Relaxed structures: InAlP2

In InAlP2, every In atom was replaced by B or Ga. Each began in the structure of InAlP2, and the atoms and the lattice relaxed within its symmetry.

InAlP2 (R3m), relaxed in PBE+D3(BJ) (VASP):
{"group": "R3m", "cell": {"a": 4.004, "c": 19.664}, "sites": [["Al", "3a", 0, 0, 0.0004], ["In", "3a", 0, 0, 0.4991], ["P", "3a", 0, 0, 0.3694], ["P", "3a", 0, 0, 0.8811]]}

InAlP2 (R3m), relaxed in rev-vdW-DF2 (CP2K):
{"group": "R3m", "cell": {"a": 4.044, "c": 19.867}, "sites": [["Al", "3a", 0, 0, 0.0002], ["In", "3a", 0, 0, 0.4992], ["P", "3a", 0, 0, 0.3694], ["P", "3a", 0, 0, 0.8812]]}

BAlP2 (R3m), relaxed in PBE+D3(BJ) (VASP):
{"group": "R3m", "cell": {"a": 3.495, "c": 17.792}, "sites": [["Al", "3a", 0, 0, 0.998], ["B", "3a", 0, 0, 0.4983], ["P", "3a", 0, 0, 0.3881], ["P", "3a", 0, 0, 0.8656]]}

BAlP2 (R3m), relaxed in rev-vdW-DF2 (CP2K):
{"group": "R3m", "cell": {"a": 3.538, "c": 17.869}, "sites": [["Al", "3a", 0, 0, 0.9988], ["B", "3a", 0, 0, 0.4979], ["P", "3a", 0, 0, 0.3874], ["P", "3a", 0, 0, 0.8658]]}

GaAlP2 (R3m), relaxed in PBE+D3(BJ) (VASP):
{"group": "R3m", "cell": {"a": 3.853, "c": 18.871}, "sites": [["Al", "3a", 0, 0, 0.0002], ["Ga", "3a", 0, 0, 0.4999], ["P", "3a", 0, 0, 0.3747], ["P", "3a", 0, 0, 0.8752]]}

GaAlP2 (R3m), held on the lattice of InAlP2, relaxed in PBE+D3(BJ) (VASP):
{"group": "R3m", "cell": {"a": 4.004, "c": 19.664}, "sites": [["Al", "3a", 0, 0, 0.0001], ["Ga", "3a", 0, 0, 0.4999], ["P", "3a", 0, 0, 0.3745], ["P", "3a", 0, 0, 0.8755]]}

GaAlP2 (R3m), held on the lattice of InAlP2, relaxed in r2SCAN (VASP):
{"group": "R3m", "cell": {"a": 4.017, "c": 19.726}, "sites": [["Al", "3a", 0, 0, 0.0003], ["Ga", "3a", 0, 0, 0.4997], ["P", "3a", 0, 0, 0.3747], ["P", "3a", 0, 0, 0.8753]]}

GaAlP2 (R3m), held on the lattice of InAlP2, relaxed in rev-vdW-DF2 (CP2K):
{"group": "R3m", "cell": {"a": 4.044, "c": 19.868}, "sites": [["Al", "3a", 0, 0, 0.9997], ["Ga", "3a", 0, 0, 0.5002], ["P", "3a", 0, 0, 0.1244], ["P", "3a", 0, 0, 0.6256]]}
